Relaxed structures: Fe

Films of Fe with (110) faces were cut to different thicknesses. Each has the bulk's composition, and bare surfaces. The in-plane lattice was held at the bulk's, and all atoms relaxed.

The (110) surface of Fe (Im-3m), 4.0 Å film, spin-polarized, relaxed in PBE (VASP):
2
Lattice="2.4521 0 0 -0.8174 2.3119 0 0 0 15.0021" pbc="T T F"
Fe 0.817 1.156 6.519
Fe 0 0 8.483

The (110) surface of Fe (Im-3m), 12.0 Å film, spin-polarized, relaxed in PBE (VASP):
6
Lattice="2.4521 0 0 -0.8174 2.3119 0 0 0 23.0106" pbc="T T F"
Fe 0.817 1.156 6.515
Fe 0 0 8.506
Fe 0.817 1.156 10.514
Fe 0 0 12.497
Fe 0.817 1.156 14.505
Fe 0 0 16.495

The (110) surface of Fe (Im-3m), 16.0 Å film, spin-polarized, relaxed in PBE (VASP):
8
Lattice="2.4521 0 0 -0.8174 2.3119 0 0 0 27.0149" pbc="T T F"
Fe 0.817 1.156 6.512
Fe 0 0 8.507
Fe 0.817 1.156 10.521
Fe 0 0 12.511
Fe 0.817 1.156 14.504
Fe 0 0 16.494
Fe 0.817 1.156 18.508
Fe 0 0 20.503
